Relaxed structures: Cd3ZnSe4

In Cd3ZnSe4, every Cd atom was replaced by Be, Mg, Sn or Pb. Each began in the structure of Cd3ZnSe4, and the atoms and the lattice relaxed within its symmetry.

Cd3ZnSe4 (Amm2), relaxed in vdW-DF2 (VASP):
{"group": "Amm2", "cell": {"a": 4.412, "b": 8.844, "c": 12.532}, "sites": [["Cd", "2a", 0, 0, 0.5012], ["Cd", "4e", 0.5, 0.2473, 0.75], ["Se", "2b", 0.5, 0, 0.3745], ["Se", "2b", 0.5, 0, 0.8861], ["Se", "4d", 0, 0.2385, 0.119], ["Zn", "2a", 0, 0, 0.0002]]}

Cd3ZnSe4 (Amm2), relaxed in WC (SIESTA):
{"group": "Amm2", "cell": {"a": 4.201, "b": 8.427, "c": 11.924}, "sites": [["Cd", "2a", 0, 0, 0.502], ["Cd", "4e", 0.5, 0.2463, 0.7501], ["Se", "2b", 0.5, 0, 0.3745], ["Se", "2b", 0.5, 0, 0.8867], ["Se", "4d", 0, 0.2378, 0.1188], ["Zn", "2a", 0, 0, 0.9991]]}

Be3ZnSe4 (Amm2), relaxed in r2SCAN (our DFT code):
{"group": "Amm2", "cell": {"a": 3.736, "b": 7.489, "c": 10.619}, "sites": [["Be", "2a", 0, 0, 0.5002], ["Be", "4e", 0.5, 0.2492, 0.7498], ["Se", "2b", 0.5, 0, 0.3749], ["Se", "2b", 0.5, 0, 0.862], ["Se", "4d", 0, 0.238, 0.6309], ["Zn", "2a", 0, 0, 0.0015]]}

Be3ZnSe4 (Amm2), relaxed in PBEsol (our DFT code):
{"group": "Amm2", "cell": {"a": 3.713, "b": 7.442, "c": 10.551}, "sites": [["Be", "2a", 0, 0, 0.5], ["Be", "4e", 0.5, 0.2499, 0.7498], ["Se", "2b", 0.5, 0, 0.3749], ["Se", "2b", 0.5, 0, 0.8615], ["Se", "4d", 0, 0.2375, 0.6311], ["Zn", "2a", 0, 0, 0.0016]]}

Be3ZnSe4 (Amm2), relaxed in vdW-DF2 (VASP):
{"group": "Amm2", "cell": {"a": 3.829, "b": 7.68, "c": 10.901}, "sites": [["Be", "2a", 0, 0, 0.5003], ["Be", "4e", 0.5, 0.248, 0.7497], ["Se", "2b", 0.5, 0, 0.3748], ["Se", "2b", 0.5, 0, 0.8602], ["Se", "4d", 0, 0.2361, 0.6317], ["Zn", "2a", 0, 0, 0.002]]}

Be3ZnSe4 (Amm2), relaxed in HSE06 (our DFT code):
{"group": "Amm2", "cell": {"a": 3.732, "b": 7.485, "c": 10.62}, "sites": [["Be", "2a", 0, 0, 0.5003], ["Be", "4e", 0.5, 0.2491, 0.7498], ["Se", "2b", 0.5, 0, 0.3749], ["Se", "2b", 0.5, 0, 0.861], ["Se", "4d", 0, 0.237, 0.6313], ["Zn", "2a", 0, 0, 0.0016]]}

Mg3ZnSe4 (Amm2), relaxed in r2SCAN (our DFT code):
{"group": "Amm2", "cell": {"a": 4.151, "b": 8.314, "c": 11.769}, "sites": [["Mg", "2a", 0, 0, 0.5], ["Mg", "4e", 0.5, 0.2494, 0.25], ["Se", "2b", 0.5, 0, 0.3752], ["Se", "2b", 0.5, 0, 0.8811], ["Se", "4d", 0, 0.2438, 0.1217], ["Zn", "2a", 0, 0, 0.0002]]}

Mg3ZnSe4 (Amm2), relaxed in PBEsol (our DFT code):
{"group": "Amm2", "cell": {"a": 4.136, "b": 8.292, "c": 11.745}, "sites": [["Mg", "2a", 0, 0, 0.5003], ["Mg", "4e", 0.5, 0.2498, 0.2501], ["Se", "2b", 0.5, 0, 0.3752], ["Se", "2b", 0.5, 0, 0.8821], ["Se", "4d", 0, 0.2427, 0.1211], ["Zn", "2a", 0, 0, 0]]}

Mg3ZnSe4 (Amm2), relaxed in vdW-DF2 (VASP):
{"group": "Amm2", "cell": {"a": 4.259, "b": 8.512, "c": 12.035}, "sites": [["Mg", "2a", 0, 0, 0.4993], ["Mg", "4e", 0.5, 0.2486, 0.2499], ["Se", "2b", 0.5, 0, 0.3752], ["Se", "2b", 0.5, 0, 0.8776], ["Se", "4d", 0, 0.2477, 0.1237], ["Zn", "2a", 0, 0, 0.0006]]}

Mg3ZnSe4 (Amm2), relaxed in HSE06 (our DFT code):
{"group": "Amm2", "cell": {"a": 4.161, "b": 8.333, "c": 11.795}, "sites": [["Mg", "2a", 0, 0, 0.5], ["Mg", "4e", 0.5, 0.2495, 0.25], ["Se", "2b", 0.5, 0, 0.3752], ["Se", "2b", 0.5, 0, 0.8805], ["Se", "4d", 0, 0.2444, 0.122], ["Zn", "2a", 0, 0, 0.0002]]}

Sn3ZnSe4 (Amm2), unstable to distortion according to a learned potential, relaxed in PBEsol (our DFT code):
{"group": "Amm2", "cell": {"a": 4.128, "b": 11.45, "c": 8.481}, "sites": [["Se", "2b", 0.5, 0, 0.3273], ["Se", "2b", 0.5, 0, 0.8391], ["Se", "4d", 0, 0.2275, 0.0743], ["Sn", "2a", 0, 0, 0.551], ["Sn", "4e", 0.5, 0.248, 0.3133], ["Zn", "2a", 0, 0, 0.0074]]}

Sn3ZnSe4 (Amm2), unstable to distortion according to a learned potential, relaxed in vdW-DF2 (VASP):
{"group": "Amm2", "cell": {"a": 4.295, "b": 11.949, "c": 9.791}, "sites": [["Se", "2b", 0.5, 0, 0.3678], ["Se", "2b", 0.5, 0, 0.8406], ["Se", "4d", 0, 0.2151, 0.0864], ["Sn", "2a", 0, 0, 0.5604], ["Sn", "4e", 0.5, 0.2386, 0.2863], ["Zn", "2a", 0, 0, 0.9856]]}

Sn3ZnSe4 (Amm2), unstable to distortion according to a learned potential, relaxed in HSE06 (our DFT code):
{"group": "Amm2", "cell": {"a": 4.15, "b": 11.522, "c": 8.983}, "sites": [["Se", "2b", 0.5, 0, 0.3512], ["Se", "2b", 0.5, 0, 0.8384], ["Se", "4d", 0, 0.2205, 0.0827], ["Sn", "2a", 0, 0, 0.5556], ["Sn", "4e", 0.5, 0.2441, 0.2984], ["Zn", "2a", 0, 0, 0.9924]]}

Pb3ZnSe4 (Amm2), relaxed in PBEsol (our DFT code):
{"group": "Amm2", "cell": {"a": 4.223, "b": 11.659, "c": 8.737}, "sites": [["Pb", "2a", 0, 0, 0.5575], ["Pb", "4e", 0.5, 0.2462, 0.3097], ["Se", "2b", 0.5, 0, 0.3375], ["Se", "2b", 0.5, 0, 0.8447], ["Se", "4d", 0, 0.2184, 0.0702], ["Zn", "2a", 0, 0, 0.0005]]}

Pb3ZnSe4 (Amm2), relaxed in vdW-DF2 (VASP):
{"group": "Amm2", "cell": {"a": 4.415, "b": 12.079, "c": 9.703}, "sites": [["Pb", "2a", 0, 0, 0.5667], ["Pb", "4e", 0.5, 0.2392, 0.2886], ["Se", "2b", 0.5, 0, 0.3675], ["Se", "2b", 0.5, 0, 0.8447], ["Se", "4d", 0, 0.2145, 0.0773], ["Zn", "2a", 0, 0, 0.9895]]}

Pb3ZnSe4 (Amm2), relaxed in HSE06 (our DFT code):
{"group": "Amm2", "cell": {"a": 4.262, "b": 11.707, "c": 9.112}, "sites": [["Pb", "2a", 0, 0, 0.5633], ["Pb", "4e", 0.5, 0.2426, 0.2975], ["Se", "2b", 0.5, 0, 0.3572], ["Se", "2b", 0.5, 0, 0.8443], ["Se", "4d", 0, 0.2156, 0.0739], ["Zn", "2a", 0, 0, 0.9923]]}

Pb3ZnSe4 (Amm2), relaxed in WC (SIESTA):
{"group": "Amm2", "cell": {"a": 4.239, "b": 11.772, "c": 8.558}, "sites": [["Pb", "2a", 0, 0, 0.5534], ["Pb", "4e", 0.5, 0.2484, 0.3124], ["Se", "2b", 0.5, 0, 0.3173], ["Se", "2b", 0.5, 0, 0.85], ["Se", "4d", 0, 0.2218, 0.068], ["Zn", "2a", 0, 0, 0.0186]]}

Sn3ZnSe4 (Amm2), held on the lattice of Cd3ZnSe4, relaxed in r2SCAN (our DFT code):
{"group": "Amm2", "cell": {"a": 4.242, "b": 8.513, "c": 12.061}, "sites": [["Se", "2b", 0.5, 0, 0.2847], ["Se", "2b", 0.5, 0, 0.9671], ["Se", "4d", 0, 0.2211, 0.6163], ["Sn", "2a", 0, 0, 0.4406], ["Sn", "4e", 0.5, 0.1723, 0.7554], ["Zn", "2a", 0, 0, 0.0641]]}

Sn3ZnSe4 (Amm2), held on the lattice of Cd3ZnSe4, relaxed in PBEsol (our DFT code):
{"group": "Amm2", "cell": {"a": 4.212, "b": 8.446, "c": 11.961}, "sites": [["Se", "2b", 0.5, 0, 0.279], ["Se", "2b", 0.5, 0, 0.9692], ["Se", "4d", 0, 0.217, 0.6149], ["Sn", "2a", 0, 0, 0.436], ["Sn", "4e", 0.5, 0.1722, 0.7578], ["Zn", "2a", 0, 0, 0.0704]]}

Sn3ZnSe4 (Amm2), held on the lattice of Cd3ZnSe4, relaxed in vdW-DF2 (VASP):
{"group": "Amm2", "cell": {"a": 4.414, "b": 8.844, "c": 12.528}, "sites": [["Se", "2b", 0.5, 0, 0.2966], ["Se", "2b", 0.5, 0, 0.9626], ["Se", "4d", 0, 0.2274, 0.6161], ["Sn", "2a", 0, 0, 0.4481], ["Sn", "4e", 0.5, 0.1782, 0.7532], ["Zn", "2a", 0, 0, 0.0542]]}

Sn3ZnSe4 (Amm2), held on the lattice of Cd3ZnSe4, relaxed in HSE06 (our DFT code):
{"group": "Amm2", "cell": {"a": 4.258, "b": 8.536, "c": 12.088}, "sites": [["Se", "2b", 0.5, 0, 0.286], ["Se", "2b", 0.5, 0, 0.9662], ["Se", "4d", 0, 0.2205, 0.6169], ["Sn", "2a", 0, 0, 0.4418], ["Sn", "4e", 0.5, 0.173, 0.7545], ["Zn", "2a", 0, 0, 0.0631]]}
